Relaxed structures: BeHg3Zn2Te6

One point defect at a time was put into BeHg3Zn2Te6: Zn vacancy (site 1 of 2); Zn vacancy (site 2 of 2). The perfect cell has 36 atoms. Its lattice was held, and the atoms relaxed.

BeHg3Zn2Te6 (Cm), relaxed in r2SCAN:
{"group": "Cm", "cell": {"a": 16.367, "b": 4.398, "c": 10.663, "beta": 105.72}, "sites": [["Be", "2a", 0.2799, 0, 0.0563], ["Hg", "2a", 0.1142, 0.5, 0.734], ["Hg", "2a", 0.2227, 0, 0.4297], ["Hg", "2a", 0.4397, 0.5, 0.3821], ["Te", "2a", 0.0979, 0, 0.5665], ["Te", "2a", 0.1562, 0, 0.1575], ["Te", "2a", 0.2703, 0.5, 0.9298], ["Te", "2a", 0.3246, 0.5, 0.5347], ["Te", "2a", 0.4239, 0, 0.2103], ["Te", "2a", 0.4788, 0, 0.8523], ["Zn", "2a", 0.0564, 0.5, 0.103], ["Zn", "2a", 0.3855, 0.5, 0.7938]]}

BeHg3Zn2Te6 (Cm), relaxed in PBEsol:
{"group": "Cm", "cell": {"a": 16.217, "b": 4.364, "c": 10.551, "beta": 105.74}, "sites": [["Be", "2a", 0.2794, 0, 0.0559], ["Hg", "2a", 0.1138, 0.5, 0.7339], ["Hg", "2a", 0.2233, 0, 0.4299], ["Hg", "2a", 0.4404, 0.5, 0.3815], ["Te", "2a", 0.0984, 0, 0.5667], ["Te", "2a", 0.1562, 0, 0.1574], ["Te", "2a", 0.2699, 0.5, 0.9308], ["Te", "2a", 0.325, 0.5, 0.5343], ["Te", "2a", 0.4236, 0, 0.2099], ["Te", "2a", 0.4784, 0, 0.8519], ["Zn", "2a", 0.0566, 0.5, 0.1036], ["Zn", "2a", 0.385, 0.5, 0.7941]]}

BeHg3Zn2Te6 (Cm), relaxed in r2SCAN+D3(BJ):
{"group": "Cm", "cell": {"a": 16.264, "b": 4.367, "c": 10.604, "beta": 105.75}, "sites": [["Be", "2a", 0.28, 0, 0.056], ["Hg", "2a", 0.1142, 0.5, 0.7344], ["Hg", "2a", 0.2224, 0, 0.4283], ["Hg", "2a", 0.4396, 0.5, 0.3825], ["Te", "2a", 0.0982, 0, 0.5665], ["Te", "2a", 0.1562, 0, 0.1567], ["Te", "2a", 0.2705, 0.5, 0.9302], ["Te", "2a", 0.3246, 0.5, 0.5352], ["Te", "2a", 0.424, 0, 0.2103], ["Te", "2a", 0.4787, 0, 0.8524], ["Zn", "2a", 0.0563, 0.5, 0.1036], ["Zn", "2a", 0.3853, 0.5, 0.794]]}

A neutral Zn vacancy (site 1 of 2) in BeHg3Zn2Te6 (Cm), 36-atom cell, relaxed in r2SCAN:
35
Lattice="-8.1836 6.5971 0.0026 8.1836 6.5971 -0.0026 2.8849 0 -10.2654" pbc="T T T"
Be 7.299 4.326 -9.658
Be 7.299 8.868 -9.658
Be -0.942 6.597 -9.625
Zn 3.574 2.251 -9.189
Zn 3.574 10.943 -9.189
Te 5.021 4.423 -8.699
Te 5.021 8.772 -8.699
Te -3.235 6.597 -8.612
Te 1.039 6.597 -8.22
Te 1.061 2.226 -8.092
Te 1.061 10.968 -8.092
Hg 0.766 4.517 -6.401
Hg 8.951 6.597 -6.366
Hg 0.766 8.677 -6.401
Hg 5.281 4.373 -5.967
Hg 5.281 8.822 -5.967
Hg -2.89 6.597 -5.829
Te 6.627 6.597 -4.789
Te -1.516 4.39 -4.749
Te -1.516 8.804 -4.749
Te 2.855 4.441 -4.477
Te 2.855 8.753 -4.477
Te -5.351 6.597 -4.445
Hg 2.619 2.242 -2.745
Hg 2.619 10.952 -2.745
Hg 2.519 6.597 -2.65
Zn -1.233 4.471 -2.078
Zn 6.898 6.597 -2.118
Zn -1.233 8.723 -2.078
Te 0.078 2.209 -1.508
Te 0.078 10.985 -1.508
Te 0.099 6.597 -1.304
Te -3.554 4.42 -0.736
Te 4.639 6.597 -0.717
Te -3.554 8.774 -0.736

A neutral Zn vacancy (site 1 of 2) in BeHg3Zn2Te6 (Cm), 36-atom cell, relaxed in PBEsol:
35
Lattice="-8.1086 6.5464 0.003 8.1086 6.5464 -0.003 2.859 0 -10.1562" pbc="T T T"
Be 7.222 4.307 -9.566
Be 7.222 8.786 -9.566
Be -0.941 6.546 -9.534
Zn 3.544 2.239 -9.084
Zn 3.544 10.854 -9.084
Te 4.956 4.421 -8.612
Te 4.956 8.672 -8.612
Te -3.206 6.546 -8.52
Te 1.053 6.546 -8.164
Te 1.046 2.205 -8.014
Te 1.046 10.888 -8.014
Hg 0.772 4.48 -6.352
Hg 0.772 8.613 -6.352
Hg 8.871 6.546 -6.299
Hg 5.244 4.322 -5.893
Hg 5.244 8.771 -5.893
Hg -2.866 6.546 -5.76
Te -1.483 4.366 -4.701
Te 6.56 6.546 -4.744
Te -1.483 8.727 -4.701
Te 2.83 4.416 -4.433
Te -5.302 6.546 -4.394
Te 2.83 8.677 -4.433
Hg 2.591 2.232 -2.723
Hg 2.591 10.861 -2.723
Hg 2.478 6.546 -2.623
Zn 6.834 6.546 -2.098
Zn -1.216 4.458 -2.046
Zn -1.216 8.635 -2.046
Te 0.074 2.197 -1.496
Te 0.074 10.896 -1.496
Te 0.116 6.546 -1.206
Te -3.529 4.385 -0.722
Te 4.589 6.546 -0.703
Te -3.529 8.708 -0.722

A neutral Zn vacancy (site 1 of 2) in BeHg3Zn2Te6 (Cm), 36-atom cell, relaxed in r2SCAN+D3(BJ):
35
Lattice="-8.1318 6.5502 0.0056 8.1318 6.5502 -0.0056 2.8704 0 -10.2076" pbc="T T T"
Be 7.249 4.307 -9.611
Be -0.924 6.55 -9.572
Be 7.249 8.793 -9.611
Zn 3.552 2.241 -9.13
Zn 3.552 10.859 -9.13
Te 4.974 4.421 -8.665
Te 4.974 8.679 -8.665
Te -3.207 6.55 -8.568
Te 1.064 6.55 -8.184
Te 1.053 2.209 -8.047
Te 1.053 10.892 -8.047
Hg 0.763 4.489 -6.364
Hg 0.763 8.611 -6.364
Hg 8.893 6.55 -6.326
Hg 5.252 4.336 -5.95
Hg 5.252 8.764 -5.95
Hg -2.867 6.55 -5.803
Te 6.58 6.55 -4.76
Te -1.501 4.357 -4.716
Te -1.501 8.743 -4.716
Te 2.844 4.41 -4.455
Te 2.844 8.69 -4.455
Te -5.311 6.55 -4.417
Hg 2.605 2.228 -2.725
Hg 2.605 10.873 -2.725
Hg 2.498 6.55 -2.634
Zn -1.223 4.444 -2.06
Zn 6.856 6.55 -2.111
Zn -1.223 8.657 -2.06
Te 0.078 2.193 -1.497
Te 0.078 10.908 -1.497
Te 0.106 6.55 -1.266
Te -3.531 4.386 -0.725
Te 4.612 6.55 -0.716
Te -3.531 8.714 -0.725

A neutral Zn vacancy (site 2 of 2) in BeHg3Zn2Te6 (Cm), 36-atom cell, relaxed in r2SCAN:
35
Lattice="-8.1836 6.5971 0.0026 8.1836 6.5971 -0.0026 2.8849 0 -10.2654" pbc="T T T"
Be 7.287 4.467 -9.697
Be -0.884 6.597 -9.714
Be 7.287 8.727 -9.697
Zn 3.49 2.2 -9.293
Zn 3.49 10.995 -9.293
Zn 3.519 6.597 -9.242
Te 4.971 4.394 -8.657
Te -3.203 6.597 -8.668
Te 4.971 8.8 -8.657
Te 1.035 2.197 -8.093
Te 1.033 6.597 -8.116
Te 1.035 10.997 -8.093
Hg 0.804 4.407 -6.321
Hg 8.848 6.597 -6.333
Hg 0.804 8.787 -6.321
Hg 5.365 4.521 -5.883
Hg -2.965 6.597 -5.865
Hg 5.365 8.673 -5.883
Te -1.552 4.389 -4.791
Te -1.552 8.805 -4.791
Te 6.701 6.597 -4.599
Te 2.893 4.413 -4.448
Te -5.365 6.597 -4.428
Te 2.893 8.781 -4.448
Hg 2.542 2.243 -2.663
Hg 2.542 10.951 -2.663
Hg 2.754 6.597 -2.624
Zn -1.209 4.349 -2.104
Zn -1.209 8.845 -2.104
Te 0.002 2.09 -1.57
Te 0.109 6.597 -1.558
Te 0.002 11.104 -1.57
Te -3.537 4.386 -0.738
Te 4.74 6.597 -0.699
Te -3.537 8.808 -0.738

A neutral Zn vacancy (site 2 of 2) in BeHg3Zn2Te6 (Cm), 36-atom cell, relaxed in PBEsol:
35
Lattice="-8.1086 6.5464 0.003 8.1086 6.5464 -0.003 2.859 0 -10.1562" pbc="T T T"
Be 7.219 4.428 -9.602
Be -0.881 6.546 -9.614
Be 7.219 8.665 -9.602
Zn 3.456 2.181 -9.2
Zn 3.456 10.912 -9.2
Zn 3.491 6.546 -9.141
Te 4.93 4.36 -8.565
Te -3.174 6.546 -8.577
Te 4.93 8.733 -8.565
Te 1.022 2.174 -8.007
Te 1.024 6.546 -8.034
Te 1.022 10.918 -8.007
Hg 0.81 4.373 -6.262
Hg 8.768 6.546 -6.255
Hg 0.81 8.72 -6.262
Hg 5.323 4.487 -5.808
Hg -2.923 6.546 -5.797
Hg 5.323 8.606 -5.808
Te -1.532 4.354 -4.744
Te -1.532 8.739 -4.744
Te 6.646 6.546 -4.506
Te 2.872 4.374 -4.394
Te -5.311 6.546 -4.38
Te 2.872 8.719 -4.394
Hg 2.509 2.218 -2.633
Hg 2.726 6.546 -2.601
Hg 2.509 10.875 -2.633
Zn -1.198 4.305 -2.079
Zn -1.198 8.788 -2.079
Te -0.029 2.028 -1.571
Te -0.029 11.065 -1.571
Te 0.108 6.546 -1.549
Te -3.512 4.35 -0.724
Te 4.724 6.546 -0.705
Te -3.512 8.743 -0.724

A neutral Zn vacancy (site 2 of 2) in BeHg3Zn2Te6 (Cm), 36-atom cell, relaxed in r2SCAN+D3(BJ):
35
Lattice="-8.1318 6.5502 0.0056 8.1318 6.5502 -0.0056 2.8704 0 -10.2076" pbc="T T T"
Be -0.872 6.55 -9.662
Be 7.253 4.432 -9.649
Be 7.253 8.668 -9.649
Zn 3.465 2.181 -9.24
Zn 3.499 6.55 -9.193
Zn 3.465 10.92 -9.24
Te 4.947 4.362 -8.621
Te -3.177 6.55 -8.625
Te 4.947 8.738 -8.621
Te 1.033 6.55 -8.073
Te 1.033 2.178 -8.04
Te 1.033 10.922 -8.04
Hg 0.8 4.38 -6.28
Hg 8.784 6.55 -6.28
Hg 0.8 8.721 -6.28
Hg 5.339 4.501 -5.864
Hg 5.339 8.599 -5.864
Hg -2.944 6.55 -5.842
Te -1.546 4.355 -4.762
Te -1.546 8.745 -4.762
Te 6.656 6.55 -4.535
Te 2.884 4.378 -4.423
Te -5.325 6.55 -4.397
Te 2.884 8.723 -4.423
Hg 2.518 2.227 -2.639
Hg 2.743 6.55 -2.608
Hg 2.518 10.874 -2.639
Zn -1.202 4.312 -2.094
Zn -1.202 8.788 -2.094
Te -0.016 2.05 -1.565
Te 0.11 6.55 -1.556
Te -0.016 11.051 -1.565
Te -3.513 4.354 -0.731
Te 4.735 6.55 -0.706
Te -3.513 8.746 -0.731
